Relaxed structures: Fe2CoNi5

In Fe2CoNi5, every Co atom was replaced by Mn or Pd. Each began in the structure of Fe2CoNi5, and the atoms and the lattice relaxed within its symmetry.

Fe2MnNi5 (Pmmm), spin-polarized, relaxed in PBEsol (VASP):
{"group": "Pmmm", "cell": {"a": 3.493, "b": 3.5, "c": 7.091}, "sites": [["Fe", "2q", 0, 0, 0.2436], ["Mn", "1g", 0, 0.5, 0.5], ["Ni", "1b", 0.5, 0, 0], ["Ni", "1d", 0.5, 0, 0.5], ["Ni", "1e", 0, 0.5, 0], ["Ni", "2t", 0.5, 0.5, 0.2455]]}
